Relaxed structures: BaAuIn2Ge

In BaAuIn2Ge, one In atom in 10 was replaced by Mg or Cd. All runs used one cell of 25 atoms, in which the atoms and the lattice relaxed.

BaAuIn2Ge (I4mm), relaxed in r2SCAN:
{"group": "I4mm", "cell": {"a": 4.714, "c": 11.689}, "sites": [["Au", "2a", 0, 0, 0.6213], ["Ba", "2a", 0, 0, 0.999], ["Ge", "2a", 0, 0, 0.401], ["In", "4b", 0, 0.5, 0.2518]]}

BaAuIn2Ge (I4mm), relaxed in PBEsol:
{"group": "I4mm", "cell": {"a": 4.673, "c": 11.528}, "sites": [["Au", "2a", 0, 0, 0.6215], ["Ba", "2a", 0, 0, 0.9976], ["Ge", "2a", 0, 0, 0.4018], ["In", "4b", 0, 0.5, 0.252]]}

BaAuIn2Ge (I4mm), relaxed in HSE06:
{"group": "I4mm", "cell": {"a": 4.695, "c": 11.797}, "sites": [["Au", "2a", 0, 0, 0.6197], ["Ba", "2a", 0, 0, 0.9993], ["Ge", "2a", 0, 0, 0.4011], ["In", "4b", 0, 0.5, 0.2524]]}

Mg substituting for In in BaAuIn2Ge (I4mm), 1 in 10, relaxed in r2SCAN:
25
Lattice="7.0294 2.3303 5.8991 -2.3445 6.9952 5.8991 2.3445 -6.9952 5.8991" pbc="T T T"
Ba 0.021 0.004 0.036
In 2.379 0.056 2.924
In 0.007 2.346 2.909
Au 0.02 0.007 4.468
Ba 2.344 -2.332 5.895
Ba 2.322 2.327 5.935
Ge 4.697 -0.006 7.078
Ge -0.001 4.663 7.084
Ge 4.675 4.668 7.078
In 4.719 -2.38 8.829
In 2.336 -0.015 8.809
In 7.041 -0.016 8.84
In -0.036 2.275 8.823
In 4.686 2.331 8.834
In 2.332 4.678 8.84
Au 7.034 -2.393 10.381
Au 2.344 -2.332 10.377
Au 2.323 2.324 10.368
Au 2.338 7.054 10.381
Ba 4.682 -0.013 11.777
Ba 4.69 4.674 11.777
Ge 2.367 2.34 12.956
Ge 7.005 2.321 12.956
In 6.998 0.046 14.728
Mg 4.686 2.331 14.72

Mg substituting for In in BaAuIn2Ge (I4mm), 1 in 10, relaxed in PBEsol:
25
Lattice="6.9768 2.3118 5.8146 -2.327 6.9396 5.8146 2.327 -6.9396 5.8146" pbc="T T T"
Ba 0.018 0.004 0.053
In 2.36 0.049 2.879
In 0.01 2.325 2.862
Au 0.02 0.005 4.4
Ba 2.326 -2.313 5.829
Ba 2.307 2.308 5.867
Ge 4.661 -0.007 6.969
Ge -0.001 4.626 6.966
In 4.682 -2.357 8.702
In 2.316 -0.013 8.677
In 6.989 -0.016 8.705
In -0.035 2.263 8.694
In 4.651 2.312 8.706
In 2.313 4.64 8.705
Au 6.981 -2.358 10.237
Au 2.326 -2.313 10.224
Au 2.305 2.308 10.214
Au 2.321 6.982 10.237
Ba 4.646 -0.012 11.625
Ba 4.656 4.636 11.625
Ge 6.968 -2.309 12.784
Ge 2.353 2.321 12.759
Ge 6.949 2.303 12.759
In 6.947 0.041 14.516
Mg 4.651 2.312 14.52

Mg substituting for In in BaAuIn2Ge (I4mm), 1 in 10, relaxed in HSE06:
25
Lattice="7.0129 2.3242 5.9371 -2.3384 6.975 5.9371 2.3384 -6.975 5.9371" pbc="T T T"
Ba 0.022 0.006 0.034
In 2.374 0.058 2.936
In 0.002 2.342 2.923
Au 0.019 0.01 4.513
Ba 2.338 -2.325 5.931
Ba 2.316 2.319 5.972
Ge 4.69 -0.003 7.121
Ge 0 4.65 7.131
Ge 4.66 4.652 7.121
In 4.708 -2.371 8.88
In 2.335 -0.017 8.86
In 7.025 -0.011 8.887
In -0.036 2.267 8.873
In 4.675 2.324 8.882
In 2.325 4.66 8.887
Au 2.319 2.314 10.45
Au 7.017 -2.37 10.463
Au 2.338 -2.325 10.464
Au 2.334 7.019 10.463
Ba 4.672 -0.008 11.856
Ba 4.679 4.657 11.856
Ge 2.351 2.336 13.037
Ge 6.999 2.313 13.037
In 6.981 0.044 14.817
Mg 4.675 2.324 14.81

Cd substituting for In in BaAuIn2Ge (I4mm), 1 in 10, relaxed in r2SCAN:
25
Lattice="7.0299 2.3411 5.8931 -2.3436 7.0243 5.8931 2.3436 -7.0243 5.8931" pbc="T T T"
In 2.374 0.035 2.921
In -0.001 2.35 2.91
Au 0.019 0.011 4.464
Ba 2.343 -2.341 5.897
Ba 2.349 2.341 5.898
Ba 7.024 2.342 5.898
Ge 0.013 -0.001 7.048
Ge 4.7 -0.009 7.078
Ge 0 4.683 7.061
Ge 4.673 4.691 7.078
In 4.714 -2.375 8.823
In 2.344 -0.009 8.803
In 7.045 0.001 8.82
In -0.031 2.306 8.814
In 4.687 2.341 8.826
In 2.328 4.682 8.82
Au 2.343 -2.341 10.36
Au 7.031 -2.328 10.394
Au 2.325 2.33 10.357
Au 2.342 7.011 10.394
Ba 4.684 0.008 11.784
Ba 4.689 4.674 11.784
Ge 2.33 2.343 12.941
In 7.003 0.034 14.716
Cd 4.687 2.341 14.692

Cd substituting for In in BaAuIn2Ge (I4mm), 1 in 10, relaxed in PBEsol:
25
Lattice="6.9739 2.3238 5.8008 -2.3252 6.973 5.8008 2.3252 -6.973 5.8008" pbc="T T T"
In 2.353 0.03 2.872
In 0.002 2.331 2.863
Au 0.017 0.007 4.393
Ba 2.325 -2.324 5.826
Ba 2.331 2.323 5.821
Ba 6.967 2.325 5.821
Ge 0 4.649 6.939
Ge 4.659 -0.01 6.96
In 4.677 -2.356 8.682
In 2.322 -0.007 8.664
In 6.989 -0.001 8.68
In -0.029 2.294 8.673
In 4.649 2.324 8.684
In 2.31 4.649 8.68
Au 2.325 -2.324 10.193
Au 6.977 -2.318 10.227
Au 2.307 2.317 10.194
Au 2.322 6.966 10.227
Ba 4.647 0.004 11.615
Ba 4.652 4.643 11.615
Ge 2.327 2.325 12.734
Ge 6.972 2.323 12.734
Ge 6.964 -2.316 12.761
In 6.947 0.031 14.483
Cd 4.649 2.324 14.45

Cd substituting for In in BaAuIn2Ge (I4mm), 1 in 10, relaxed in HSE06:
25
Lattice="7.0055 2.3325 5.9418 -2.3349 6.9968 5.9418 2.3349 -6.9968 5.9418" pbc="T T T"
In 2.366 0.037 2.939
In -0.003 2.344 2.928
Au 0.017 0.015 4.519
Ba 2.335 -2.332 5.944
Ba 2.339 2.331 5.947
Ba 7.002 2.334 5.947
Ge 0.02 -0.003 7.104
Ge 4.686 -0.008 7.134
Ge 0 4.665 7.12
Ge 4.654 4.673 7.134
In 4.699 -2.366 8.89
In 2.338 -0.011 8.87
In 7.022 0.002 8.887
In -0.031 2.295 8.881
In 4.67 2.332 8.89
In 2.319 4.662 8.887
Au 2.335 -2.332 10.465
Au 7.007 -2.314 10.497
Au 2.318 2.318 10.46
Au 2.334 6.979 10.497
Ba 4.668 0.01 11.878
Ba 4.673 4.655 11.878
Ge 2.316 2.336 13.046
In 6.977 0.034 14.831
Cd 4.67 2.332 14.801
